Relaxed structures: RbAgSiF6

In RbAgSiF6, every F atom was replaced by H, Cl or Br. Each began in the structure of RbAgSiF6, and the atoms and the lattice relaxed within its symmetry.

RbAgSiF6 (P312), relaxed in PBEsol (VASP):
{"group": "P312", "cell": {"a": 5.75, "c": 5.402}, "sites": [["Ag", "1f", "2/3", "1/3", 0.5], ["F", "6l", 0.2443, 0.0023, 0.6829], ["Rb", "1c", "1/3", "2/3", 0], ["Si", "1b", 0, 0, 0.5]]}

RbAgSiF6 (P312), relaxed in PBEsol+D3(BJ) (GPAW):
{"group": "P312", "cell": {"a": 5.738, "c": 5.25}, "sites": [["Ag", "1f", "2/3", "1/3", 0.5], ["F", "6l", 0.2456, 0.0028, 0.6887], ["Rb", "1c", "1/3", "2/3", 0], ["Si", "1b", 0, 0, 0.5]]}

RbAgSiF6 (P312), relaxed in rMS-RPBEl (VASP):
{"group": "P312", "cell": {"a": 5.938, "c": 5.744}, "sites": [["Ag", "1f", "2/3", "1/3", 0.5], ["F", "6l", 0.2385, 0.0027, 0.6731], ["Rb", "1c", "1/3", "2/3", 0], ["Si", "1b", 0, 0, 0.5]]}

RbAgSiF6 (P312), relaxed in HSE06 (VASP):
{"group": "P312", "cell": {"a": 5.827, "c": 5.462}, "sites": [["Ag", "1f", "2/3", "1/3", 0.5], ["F", "6l", 0.2394, 0.0016, 0.6793], ["Rb", "1c", "1/3", "2/3", 0], ["Si", "1b", 0, 0, 0.5]]}

RbAgSiF6 (P312), relaxed in LDA (SIESTA):
{"group": "P312", "cell": {"a": 5.667, "c": 5.018}, "sites": [["Ag", "1f", "2/3", "1/3", 0.5], ["F", "6l", 0.2472, 0.0038, 0.6964], ["Rb", "1c", "1/3", "2/3", 0], ["Si", "1b", 0, 0, 0.5]]}

RbAgSiH6 (P312), unstable to distortion according to a learned potential, relaxed in PBEsol+D3(BJ) (GPAW):
{"group": "P312", "cell": {"a": 4.884, "c": 5.613}, "sites": [["Ag", "1f", "2/3", "1/3", 0.5], ["H", "6l", 0.2752, 0.0055, 0.6682], ["Rb", "1c", "1/3", "2/3", 0], ["Si", "1b", 0, 0, 0.5]]}

RbAgSiH6 (P312), unstable to distortion according to a learned potential, relaxed in r2SCAN (VASP):
{"group": "P312", "cell": {"a": 5.021, "c": 5.735}, "sites": [["Ag", "1f", "2/3", "1/3", 0.5], ["H", "6l", 0.2653, 0.0052, 0.6626], ["Rb", "1c", "1/3", "2/3", 0], ["Si", "1b", 0, 0, 0.5]]}

RbAgSiH6 (P312), unstable to distortion according to a learned potential, relaxed in rMS-RPBEl (VASP):
{"group": "P312", "cell": {"a": 5.1, "c": 5.988}, "sites": [["Ag", "1f", "2/3", "1/3", 0.5], ["H", "6l", 0.2628, 0.0048, 0.6564], ["Rb", "1c", "1/3", "2/3", 0], ["Si", "1b", 0, 0, 0.5]]}

RbAgSiH6 (P312), unstable to distortion according to a learned potential, relaxed in HSE06 (VASP):
{"group": "P312", "cell": {"a": 5.058, "c": 5.768}, "sites": [["Ag", "1f", "2/3", "1/3", 0.5], ["H", "6l", 0.2615, 0.0036, 0.6627], ["Rb", "1c", "1/3", "2/3", 0], ["Si", "1b", 0, 0, 0.5]]}

RbAgSiH6 (P312), unstable to distortion according to a learned potential, relaxed in LDA (SIESTA):
{"group": "P312", "cell": {"a": 4.882, "c": 5.615}, "sites": [["Ag", "1f", "2/3", "1/3", 0.5], ["H", "6l", 0.2797, 0.0068, 0.6689], ["Rb", "1c", "1/3", "2/3", 0], ["Si", "1b", 0, 0, 0.5]]}

RbAgSiCl6 (P312), relaxed in PBEsol+D3(BJ) (GPAW):
{"group": "P312", "cell": {"a": 6.526, "c": 6.598}, "sites": [["Ag", "1f", "2/3", "1/3", 0.5], ["Cl", "6l", 0.2813, 0.0106, 0.6966], ["Rb", "1c", "1/3", "2/3", 0], ["Si", "1b", 0, 0, 0.5]]}

RbAgSiCl6 (P312), relaxed in r2SCAN (VASP):
{"group": "P312", "cell": {"a": 6.648, "c": 6.923}, "sites": [["Ag", "1f", "2/3", "1/3", 0.5], ["Cl", "6l", 0.2758, 0.0066, 0.6873], ["Rb", "1c", "1/3", "2/3", 0], ["Si", "1b", 0, 0, 0.5]]}

RbAgSiCl6 (P312), relaxed in rMS-RPBEl (VASP):
{"group": "P312", "cell": {"a": 6.863, "c": 7.295}, "sites": [["Ag", "1f", "2/3", "1/3", 0.5], ["Cl", "6l", 0.2705, 0.0091, 0.6784], ["Rb", "1c", "1/3", "2/3", 0], ["Si", "1b", 0, 0, 0.5]]}

RbAgSiCl6 (P312), relaxed in LDA (SIESTA):
{"group": "P312", "cell": {"a": 6.502, "c": 6.527}, "sites": [["Ag", "1f", "2/3", "1/3", 0.5], ["Cl", "6l", 0.2834, 0.0112, 0.6994], ["Rb", "1c", "1/3", "2/3", 0], ["Si", "1b", 0, 0, 0.5]]}

RbAgSiBr6 (P312), relaxed in PBEsol+D3(BJ) (GPAW):
{"group": "P312", "cell": {"a": 6.85, "c": 6.962}, "sites": [["Ag", "1f", "2/3", "1/3", 0.5], ["Br", "6l", 0.2915, 0.0142, 0.7025], ["Rb", "1c", "1/3", "2/3", 0], ["Si", "1b", 0, 0, 0.5]]}

RbAgSiBr6 (P312), relaxed in r2SCAN (VASP):
{"group": "P312", "cell": {"a": 6.989, "c": 7.4}, "sites": [["Ag", "1f", "2/3", "1/3", 0.5], ["Br", "6l", 0.2863, 0.009, 0.6905], ["Rb", "1c", "1/3", "2/3", 0], ["Si", "1b", 0, 0, 0.5]]}

RbAgSiBr6 (P312), relaxed in rMS-RPBEl (VASP):
{"group": "P312", "cell": {"a": 7.205, "c": 7.8}, "sites": [["Ag", "1f", "2/3", "1/3", 0.5], ["Br", "6l", 0.2812, 0.0124, 0.6811], ["Rb", "1c", "1/3", "2/3", 0], ["Si", "1b", 0, 0, 0.5]]}

RbAgSiBr6 (P312), relaxed in HSE06 (VASP):
{"group": "P312", "cell": {"a": 7.055, "c": 7.435}, "sites": [["Ag", "1f", "2/3", "1/3", 0.5], ["Br", "6l", 0.2823, 0.0098, 0.6882], ["Rb", "1c", "1/3", "2/3", 0], ["Si", "1b", 0, 0, 0.5]]}

RbAgSiBr6 (P312), relaxed in LDA (SIESTA):
{"group": "P312", "cell": {"a": 6.823, "c": 6.927}, "sites": [["Ag", "1f", "2/3", "1/3", 0.5], ["Br", "6l", 0.2936, 0.0146, 0.7037], ["Rb", "1c", "1/3", "2/3", 0], ["Si", "1b", 0, 0, 0.5]]}
